Relaxed structures: Pb4Sn3S7

One point defect at a time was put into Pb4Sn3S7: Pb vacancy (site 3 of 4); Sn-on-Pb antisite (site 3 of 4). The perfect cell has 42 atoms. Its lattice was held, and the atoms relaxed.

Pb4Sn3S7 (Cm), relaxed in r2SCAN:
{"group": "Cm", "cell": {"a": 7.234, "b": 4.177, "c": 23.988, "beta": 95.77}, "sites": [["Pb", "2a", 0.0717, 0.5, 0.7148], ["Pb", "2a", 0.2873, 0, 0.861], ["Pb", "2a", 0.356, 0.5, 0.5687], ["Pb", "2a", 0.4279, 0, 0.2841], ["S", "2a", 0.0699, 0, 0.2104], ["S", "2a", 0.1451, 0.5, 0.9347], ["S", "2a", 0.2138, 0, 0.6417], ["S", "2a", 0.2858, 0.5, 0.3575], ["S", "2a", 0.3575, 0, 0.0726], ["S", "2a", 0.4294, 0.5, 0.788], ["S", "2a", 0.4981, 0, 0.495], ["Sn", "2a", 0.0018, 0, 0.0034], ["Sn", "2a", 0.1415, 0, 0.4264], ["Sn", "2a", 0.2144, 0.5, 0.1417]]}

A neutral Pb vacancy (site 3 of 4) in Pb4Sn3S7 (Cm), 42-atom cell, relaxed in r2SCAN:
41
Lattice="6.2649 -3.617 0 -6.2649 -3.617 0 0 2.4114 -23.8662" pbc="T T T"
Sn -0.067 -4.727 -23.814
Sn -2.022 -1.11 -23.814
S -4.177 -2.232 -22.608
S -0.184 -2.51 -22.29
S -1.904 1.107 -22.29
Pb -2.111 -3.584 -20.362
Pb 0.022 0.033 -20.362
Pb 2.088 -3.561 -20.346
S -0.091 -4.772 -18.892
S -1.998 -1.155 -18.892
S 2.088 -1.353 -18.715
Pb 0.008 -2.398 -17.025
Pb 4.169 -2.398 -17.025
S -2.05 -3.711 -15.258
S 2.088 -3.542 -15.266
S -0.039 -0.094 -15.258
Pb 0.019 -4.852 -13.735
Pb -2.107 -1.235 -13.735
Pb 2.088 -1.199 -13.731
S -0.03 -2.499 -11.764
S 4.207 -2.499 -11.764
S -4.177 -2.371 -11.677
Sn 2.088 -3.673 -10.314
Sn -2.039 -3.584 -10.274
Sn -0.049 0.033 -10.274
S -0.055 -4.876 -8.483
S -2.033 -1.259 -8.483
S 2.088 -1.248 -8.3
Pb -0.004 -2.421 -6.868
Pb 4.18 -2.421 -6.868
Pb -4.177 -2.462 -6.84
S -2.315 -3.745 -4.906
S 0.227 -0.128 -4.906
S 2.088 -3.494 -4.834
Sn 0.118 -4.801 -3.377
Sn -2.206 -1.184 -3.377
Sn 2.088 -1.143 -3.412
S -4.177 -2.544 -1.95
S 0.305 -2.356 -1.91
S 3.871 -2.356 -1.91
Sn 2.088 -3.338 -0.152

A neutral Pb vacancy (site 3 of 4) in Pb4Sn3S7 (Cm), 42-atom cell, relaxed in PBEsol:
41
Lattice="6.1827 -3.5696 0 -6.1827 -3.5696 0 0 2.3797 -23.5507" pbc="T T T"
S -4.122 -2.339 -22.223
S -0.002 -2.361 -22.106
S 4.124 -2.361 -22.106
Pb 2.061 -3.568 -20.179
Pb -2.088 -3.544 -20.174
Pb 0.027 0.026 -20.174
S -0.076 -4.697 -18.65
S 2.061 -1.262 -18.623
S -1.985 -1.127 -18.65
Pb -0.004 -2.377 -16.838
Pb 4.126 -2.377 -16.838
S -1.986 -3.623 -15.082
S 2.061 -3.485 -15.098
S -0.075 -0.054 -15.082
Pb 0.023 -4.777 -13.522
Pb -2.084 -1.208 -13.522
Pb 2.061 -1.179 -13.52
S -0.001 -2.397 -11.616
S 4.123 -2.397 -11.616
S -4.122 -2.401 -11.497
Sn -2.06 -3.581 -10.095
Sn 2.061 -3.583 -10.094
Sn -0.001 -0.011 -10.095
S 0.008 -4.783 -8.33
S -2.069 -1.214 -8.33
S 2.061 -1.201 -8.323
Pb -4.122 -2.391 -6.706
Pb -0.004 -2.392 -6.71
Pb 4.125 -2.392 -6.71
S -2.061 -3.589 -4.856
S 2.061 -3.571 -4.851
S 0 -0.019 -4.856
Sn -0.001 -4.764 -3.315
Sn -2.059 -1.195 -3.315
Sn 2.061 -1.198 -3.306
S -4.122 -2.383 -1.739
S 0.013 -2.368 -1.745
S 4.109 -2.368 -1.745
Sn -0.005 -7.108 -0.055
Sn -2.056 -3.539 -0.055
Sn 2.061 -3.549 -0.058

A neutral Sn-on-Pb antisite (site 3 of 4) in Pb4Sn3S7 (Cm), 42-atom cell, relaxed in r2SCAN:
42
Lattice="6.2649 -3.617 0 -6.2649 -3.617 0 0 2.4114 -23.8662" pbc="T T T"
S -4.177 -2.411 -22.271
S -0.001 -2.413 -22.298
S 4.178 -2.413 -22.298
Pb -2.088 -3.619 -20.527
Pb 2.088 -3.618 -20.528
Pb -0.001 -0.002 -20.527
S 0.033 -4.842 -18.777
S -2.122 -1.225 -18.777
S 2.088 -1.166 -18.775
Sn -4.177 -2.413 -17.061
Pb 0 -2.412 -17.061
Pb 4.177 -2.412 -17.061
S 2.088 -3.654 -15.346
S -2.122 -3.598 -15.346
S 0.034 0.019 -15.346
Pb -0.001 -4.821 -13.594
Pb -2.088 -1.204 -13.594
Pb 2.088 -1.206 -13.594
S -4.177 -2.41 -11.85
S -0.001 -2.41 -11.825
S 4.177 -2.41 -11.825
Sn -2.084 -3.615 -10.189
Sn 2.088 -3.61 -10.188
Sn -0.004 0.002 -10.189
S -0.003 -4.82 -8.541
S -2.085 -1.203 -8.541
S 2.088 -1.21 -8.538
Pb -4.177 -2.41 -6.785
Pb 0 -2.41 -6.784
Pb 4.177 -2.41 -6.784
S -2.094 -3.617 -5.023
S 2.088 -3.614 -5.022
S 0.006 0 -5.023
Sn 0.001 -4.826 -3.376
Sn -2.089 -1.209 -3.376
Sn 2.088 -1.208 -3.38
S -4.177 -2.403 -1.724
S -0.004 -2.415 -1.722
S 4.181 -2.415 -1.722
Sn -2.084 -3.619 -0.068
Sn 2.088 -3.623 -0.07
Sn -0.004 -0.001 -0.068

A neutral Sn-on-Pb antisite (site 3 of 4) in Pb4Sn3S7 (Cm), 42-atom cell, relaxed in PBEsol:
42
Lattice="6.1827 -3.5696 0 -6.1827 -3.5696 0 0 2.3797 -23.5507" pbc="T T T"
S -4.122 -2.381 -21.987
S 0 -2.382 -22.007
S 4.122 -2.382 -22.007
Pb -2.054 -3.576 -20.259
Pb 2.061 -3.563 -20.259
Pb -0.007 -0.006 -20.259
S 0.035 -4.781 -18.529
S -2.096 -1.211 -18.529
S 2.061 -1.149 -18.528
Sn -4.122 -2.381 -16.836
Pb 0 -2.381 -16.836
Pb 4.122 -2.381 -16.836
S 2.061 -3.611 -15.144
S -2.096 -3.549 -15.144
S 0.035 0.021 -15.144
Pb -0.007 -4.754 -13.413
Pb -2.054 -1.184 -13.413
Pb 2.061 -1.198 -13.413
S -4.122 -2.379 -11.686
S 0 -2.378 -11.666
S 4.122 -2.378 -11.666
Sn -2.061 -3.566 -10.053
Sn 2.061 -3.568 -10.052
Sn 0.001 0.003 -10.053
S 0 -4.759 -8.428
S -2.061 -1.189 -8.428
S 2.061 -1.191 -8.428
Pb -4.122 -2.378 -6.693
Pb 0 -2.378 -6.693
Pb 4.122 -2.378 -6.693
S -2.061 -3.568 -4.952
S 2.061 -3.568 -4.952
S 0 0.002 -4.952
Sn 0 -4.76 -3.33
Sn -2.061 -1.191 -3.33
Sn 2.061 -1.191 -3.33
S -4.122 -2.379 -1.7
S 0 -2.381 -1.701
S 4.122 -2.381 -1.701
Sn -2.062 -3.572 -0.071
Sn 2.061 -3.57 -0.071
Sn 0.001 -0.002 -0.071
